Computed properties of Ba2AgGa (R3m)

This crystal was modelled from Ba2PtGa (R3m) by replacing Pt by Ag.

Method
Structure relaxed by r2SCAN in our DFT code. Relaxed separately: the hybrid HSE06 (our DFT code), PBEsol (our DFT code) and the machine-learned potential SevenNet-l3i5.

Computing times, on virtual CPUs of a shared AMD EPYC server
Method | k-points | One run
r2SCAN (our DFT code) | 10×10×10 | 2 min on 1 CPU
r2SCAN (VASP) | 10×10×10 | not given
PBEsol (our DFT code) | 10×10×10 | 76 s on 1 CPU
r2SCAN+rVV10 (our DFT code) | 10×10×10 | 79 s on 1 CPU
TM (VASP) | 10×10×10 | not given
HSE06 (our DFT code) | 8×8×8 | 55 s on 8 CPUs
SevenNet-l3i5 | n/a | under 1 s on 1 CPU
One run is the wall time to compute the 4-atom cell from scratch, at fixed geometry with those k-points, plus any analysis of its bands, orbitals and charges, which differs between methods.

The Fermi velocity is from interpolated bands, which at times puts it 10 to 20% too low. HSE06 tends to make a metal's bands too wide and its moments too large, so a GGA is often nearer to measurement. The density of states is a broadened average over interpolated bands, and can be 20% or more from the value at the Fermi level itself.

Structure
The crystal is trigonal (R3m). Its primitive cell in POSCAR format:
Ba2AgGa
1.0
-2.3781 4.119 0
2.3781 4.119 0
-2.3781 -1.373 -8.6016
Ga Ba Ag
1 2 1
Direct
0.2505 0.4989 0.2484
0.9975 0.005 0.0075
0.8366 0.3267 0.4901
0.5837 0.8325 0.2488

Properties
Property | Method and value
Formation energy (eV/atom) | r2SCAN gives −0.338, HSE06 gives −0.317, PBEsol gives −0.311, SevenNet-l3i5 gives −0.313
Volume per atom (Å³) | r2SCAN gives 42.13, HSE06 gives 42.52, PBEsol gives 39.02, SevenNet-l3i5 gives 45.48
Bulk modulus (GPa) | PBEsol gives 14
Density of states at E_F (states/eV per atom) | r2SCAN gives 0.68, HSE06 gives 0.50, PBEsol gives 0.69
Shear modulus (GPa) | PBEsol gives 7
Debye temperature from elasticity (K) | PBEsol gives 116
Highest phonon at Γ (cm⁻¹) | r2SCAN gives 146, HSE06 gives 136, PBEsol gives 153, SevenNet-l3i5 gives 78
Mean Fermi velocity (10⁵ m/s) | r2SCAN gives 2.9, HSE06 gives 3.7, PBEsol gives 2.9

It has no band gap in r2SCAN, and the states at the Fermi level are mainly Ga p and Ba d. It has none in HSE06 either.

Stability
At 0 K, r2SCAN finds no imaginary vibration at the zone centre, though SevenNet-l3i5 finds almost no stiffness against one strain.